Orthorhombic CuZnTe2 from first principles

This crystal was derived from CuZnS2 (Pmc21; itself made from ZnS by substitution) by replacing S by Te.

Method
GPAW relaxed the cell in PBE, with GPAW's PBE PAW data sets, plane waves to 800 eV, Gaussian smearing of 0.1 eV. A copy was also relaxed with the machine-learned potential SevenNet-l3i5.

Computing times, on virtual CPUs of a shared server
Method | k-points | One run
PBE (GPAW) | 9×6×6 | 3.8 min on 8 CPUs
rSCAN (VASP) | 9×6×6 | not given
HSE06 (VASP) | 5×3×3 | not given
SevenNet-l3i5 | n/a | under 1 s on 1 CPU
One run is the wall time to compute the 8-atom cell from scratch, at fixed geometry with those k-points, plus any analysis of its bands, orbitals and charges, which differs between methods.

The density of states is a broadened average over interpolated bands, and can be 20% or more from the value at the Fermi level itself.

Structure
The crystal is orthorhombic (Pmc21). Its primitive cell in POSCAR format:
CuZnTe2
1.0
4.1959 0 0
0 7.3212 0
0 0 7.116
Te Cu Zn
4 2 2
Direct
0 0.326 0.6233
0.5 0.158 0.1356
0.5 0.842 0.6356
0 0.674 0.1233
0.5 0.1657 0.495
0.5 0.8343 0.995
0 0.3327 0.9961
0 0.6673 0.4961

Properties
Formation energy (eV/atom): PBE gives −0.215, SevenNet-l3i5 gives −0.208
Volume per atom (Å³): PBE gives 27.32, SevenNet-l3i5 gives 27.41
Bulk modulus (GPa): SevenNet-l3i5 gives 45
Density of states at E_F (states/eV per atom): PBE gives 0.58

It has no band gap in PBE, and the states at the Fermi level are mainly Te p and Cu d.

Stability
At 0 K, SevenNet-l3i5 finds no imaginary vibration in a supercell of 32 atoms.